Relaxed structures: GeSi2N4

A uniaxial stress strained GeSi2N4 along [001]. Positive strain is tensile. Indices refer to the conventional cell of the ordered crystal (P21/m). On the hexagonal axes of the simpler crystal in which Si and Ge aren't told apart, [001] is of the type <11-20>. The atoms and the rest of the lattice relaxed, so that the only stress is the imposed one.

GeSi2N4 (P21/m), +0.8% uniaxial strain along [001], relaxed in PBE (VASP):
{"group": "P2_1/m", "cell": {"a": 7.784, "b": 2.98, "c": 7.84, "beta": 119.41}, "sites": [["Ge", "2e", 0.4055, 0.25, 0.1736], ["N", "2e", 0.0297, 0.25, 0.6995], ["N", "2e", 0.2969, 0.25, 0.3392], ["N", "2e", 0.3209, 0.75, 0.0177], ["N", "2e", 0.3231, 0.75, 0.6617], ["Si", "2e", 0.169, 0.75, 0.7641], ["Si", "2e", 0.2282, 0.75, 0.4086]]}

GeSi2N4 (P21/m), +1.6% uniaxial strain along [001], relaxed in PBE (VASP):
{"group": "P2_1/m", "cell": {"a": 7.779, "b": 2.977, "c": 7.835, "beta": 118.84}, "sites": [["Ge", "2e", 0.407, 0.25, 0.1742], ["N", "2e", 0.029, 0.25, 0.701], ["N", "2e", 0.2984, 0.25, 0.3407], ["N", "2e", 0.3214, 0.75, 0.0183], ["N", "2e", 0.3224, 0.75, 0.6621], ["Si", "2e", 0.1685, 0.75, 0.7658], ["Si", "2e", 0.2287, 0.75, 0.4095]]}

GeSi2N4 (P21/m), +2.4% uniaxial strain along [001], relaxed in PBE (VASP):
{"group": "P2_1/m", "cell": {"a": 7.775, "b": 2.975, "c": 7.831, "beta": 118.26}, "sites": [["Ge", "2e", 0.4086, 0.25, 0.1747], ["N", "2e", 0.0283, 0.25, 0.7025], ["N", "2e", 0.2999, 0.25, 0.3421], ["N", "2e", 0.3218, 0.75, 0.6625], ["N", "2e", 0.3218, 0.75, 0.0188], ["Si", "2e", 0.168, 0.75, 0.7675], ["Si", "2e", 0.2291, 0.75, 0.4103]]}

GeSi2N4 (P21/m), +2.4% uniaxial strain along [001], other dimensions held, relaxed in PBE (VASP):
{"group": "P2_1/m", "cell": {"a": 7.834, "b": 2.983, "c": 7.893, "beta": 118.79}, "sites": [["Ge", "2e", 0.407, 0.25, 0.175], ["N", "2e", 0.0296, 0.25, 0.7013], ["N", "2e", 0.2977, 0.25, 0.3408], ["N", "2e", 0.3216, 0.75, 0.0188], ["N", "2e", 0.3224, 0.75, 0.6622], ["Si", "2e", 0.1695, 0.75, 0.7667], ["Si", "2e", 0.2277, 0.75, 0.4097]]}
